Relaxed structures: La2Pd6Al

Films of La2Pd6Al with (10-10) faces were cut to different thicknesses. Each has the bulk's composition, and bare surfaces. Indices refer to the conventional cell of the ordered crystal (P-3m1). The in-plane lattice was held at the bulk's, and all atoms relaxed.

The (10-10) surface of La2Pd6Al (P-3m1), 5.0 Å film, relaxed in r2SCAN:
9
Lattice="5.7794 0 0 0 5.9094 0 0 0 16.3779" pbc="T T F"
La 0 1.478 6.818
Pd 1.347 4.469 6.932
Pd 4.432 4.469 6.932
Pd 2.89 2.16 7.11
Al 2.89 0 8.189
Pd 2.89 3.749 9.268
Pd 1.347 1.44 9.446
Pd 4.432 1.44 9.446
La 0 4.432 9.56

The (10-10) surface of La2Pd6Al (P-3m1), 5.0 Å film, relaxed in PBEsol:
9
Lattice="5.7206 0 0 0 5.8545 0 0 0 16.3779" pbc="T T F"
La 0 1.472 6.83
Pd 1.331 4.414 6.947
Pd 4.39 4.414 6.947
Pd 2.86 2.144 7.111
Al 2.86 0 8.189
Pd 2.86 3.711 9.267
Pd 1.331 1.441 9.431
Pd 4.39 1.441 9.431
La 0 4.383 9.548

The (10-10) surface of La2Pd6Al (P-3m1), 9.9 Å film, relaxed in r2SCAN:
18
Lattice="5.7794 0 0 0 5.9094 0 0 0 21.3321" pbc="T T F"
La 0 1.148 6.549
Pd 2.89 1.991 6.695
Pd 1.395 4.207 7.288
Pd 4.385 4.207 7.288
Al 2.89 0.037 8.147
Pd 1.374 1.856 9.018
Pd 4.406 1.856 9.018
La 0 4.77 9.797
Pd 2.89 4.117 9.872
La 2.89 1.14 11.535
Pd 0 1.793 11.46
Pd 1.516 4.054 12.314
Pd 4.263 4.054 12.314
Al 0 5.872 13.185
Pd 1.495 1.702 14.044
Pd 4.284 1.702 14.044
Pd 0 3.918 14.638
La 2.89 4.761 14.783

The (10-10) surface of La2Pd6Al (P-3m1), 9.9 Å film, relaxed in PBEsol:
18
Lattice="5.7206 0 0 0 5.8545 0 0 0 21.3321" pbc="T T F"
La 0 1.139 6.591
Pd 2.86 1.952 6.722
Pd 1.378 4.144 7.319
Pd 4.342 4.144 7.319
Al 2.86 0.022 8.191
Pd 1.36 1.844 9.032
Pd 4.36 1.844 9.032
La 0 4.719 9.806
Pd 2.86 4.057 9.89
Pd 0 1.798 11.442
La 2.86 1.135 11.526
Pd 1.5 4.011 12.3
Pd 4.221 4.011 12.3
Al 0 5.833 13.141
Pd 1.482 1.71 14.013
Pd 4.239 1.71 14.013
Pd 0 3.902 14.61
La 2.86 4.715 14.741

The (10-10) surface of La2Pd6Al (P-3m1), 14.9 Å film, relaxed in r2SCAN:
27
Lattice="5.7794 0 0 0 5.9094 0 0 0 26.2862" pbc="T T F"
La 0 1.135 6.523
Pd 2.89 1.973 6.665
Pd 1.396 4.189 7.263
Pd 4.384 4.189 7.263
Al 2.89 0.022 8.114
Pd 1.377 1.846 8.999
Pd 4.403 1.846 8.999
La 0 4.746 9.769
Pd 2.89 4.118 9.866
La 2.89 1.169 11.475
Pd 0 1.821 11.454
Pd 1.473 4.099 12.297
Pd 4.307 4.099 12.297
Al 0 0 13.143
Pd 1.473 1.811 13.989
Pd 4.307 1.811 13.989
Pd 0 4.089 14.832
La 2.89 4.74 14.811
Pd 2.89 1.791 16.421
La 0 1.164 16.517
Pd 1.377 4.064 17.287
Pd 4.403 4.064 17.287
Al 2.89 5.888 18.172
Pd 1.396 1.721 19.023
Pd 4.384 1.721 19.023
Pd 2.89 3.936 19.621
La 0 4.774 19.763

The (10-10) surface of La2Pd6Al (P-3m1), 14.9 Å film, relaxed in PBEsol:
27
Lattice="5.7206 0 0 0 5.8545 0 0 0 26.2862" pbc="T T F"
La 0 1.135 6.593
Pd 2.86 1.936 6.719
Pd 1.38 4.127 7.321
Pd 4.341 4.127 7.321
Al 2.86 0.008 8.183
Pd 1.363 1.834 9.041
Pd 4.358 1.834 9.041
La 0 4.696 9.805
Pd 2.86 4.058 9.904
La 2.86 1.157 11.494
Pd 0 1.811 11.465
Pd 1.461 4.05 12.303
Pd 4.26 4.05 12.303
Al 0 0 13.143
Pd 1.461 1.805 13.983
Pd 4.26 1.805 13.983
Pd 0 4.043 14.822
La 2.86 4.697 14.792
Pd 2.86 1.797 16.382
La 0 1.159 16.481
Pd 1.363 4.02 17.245
Pd 4.358 4.02 17.245
Al 2.86 5.846 18.103
Pd 1.38 1.727 18.966
Pd 4.341 1.727 18.966
Pd 2.86 3.919 19.567
La 0 4.719 19.693

The (10-10) surface of La2Pd6Al (P-3m1), 19.8 Å film, relaxed in r2SCAN:
36
Lattice="5.7794 0 0 0 5.9094 0 0 0 31.2404" pbc="T T F"
La 0 1.152 6.499
Pd 2.89 1.988 6.639
Pd 1.396 4.206 7.238
Pd 4.383 4.206 7.238
Al 2.89 0.039 8.091
Pd 1.377 1.862 8.976
Pd 4.403 1.862 8.976
La 0 4.761 9.742
Pd 2.89 4.132 9.842
La 2.89 1.172 11.446
Pd 0 1.832 11.434
Pd 1.475 4.104 12.274
Pd 4.305 4.104 12.274
Al 0 0.002 13.114
Pd 1.473 1.815 13.968
Pd 4.306 1.815 13.968
Pd 0 4.099 14.824
La 2.89 4.733 14.786
Pd 2.89 1.811 16.417
La 0 1.176 16.454
Pd 1.417 4.094 17.272
Pd 4.363 4.094 17.272
Al 2.89 5.908 18.127
Pd 1.415 1.805 18.966
Pd 4.364 1.805 18.966
Pd 2.89 4.078 19.806
La 0 4.738 19.794
Pd 0 1.777 21.399
La 2.89 1.148 21.499
Pd 1.513 4.047 22.264
Pd 4.266 4.047 22.264
Al 0 5.871 23.149
Pd 1.494 1.704 24.003
Pd 4.286 1.704 24.003
Pd 0 3.922 24.601
La 2.89 4.758 24.742

The (10-10) surface of La2Pd6Al (P-3m1), 19.8 Å film, relaxed in PBEsol:
36
Lattice="5.7206 0 0 0 5.8545 0 0 0 31.2404" pbc="T T F"
La 0 1.118 6.59
Pd 2.86 1.921 6.715
Pd 1.38 4.114 7.318
Pd 4.341 4.114 7.318
Al 2.86 5.85 8.182
Pd 1.363 1.823 9.039
Pd 4.358 1.823 9.039
La 0 4.687 9.801
Pd 2.86 4.045 9.904
La 2.86 1.143 11.488
Pd 0 1.808 11.466
Pd 1.462 4.043 12.304
Pd 4.258 4.043 12.304
Al 0 5.847 13.137
Pd 1.461 1.8 13.986
Pd 4.259 1.8 13.986
Pd 0 4.045 14.836
La 2.86 4.686 14.795
La 0 1.168 16.445
Pd 2.86 1.809 16.404
Pd 1.399 4.054 17.254
Pd 4.322 4.054 17.254
Al 2.86 0.008 18.104
Pd 1.398 1.811 18.936
Pd 4.322 1.811 18.936
Pd 2.86 4.046 19.774
La 0 4.711 19.752
Pd 0 1.809 21.337
La 2.86 1.167 21.439
Pd 1.498 4.032 22.202
Pd 4.223 4.032 22.202
Al 0 0.004 23.059
Pd 1.48 1.741 23.923
Pd 4.24 1.741 23.923
Pd 0 3.934 24.525
La 2.86 4.736 24.65
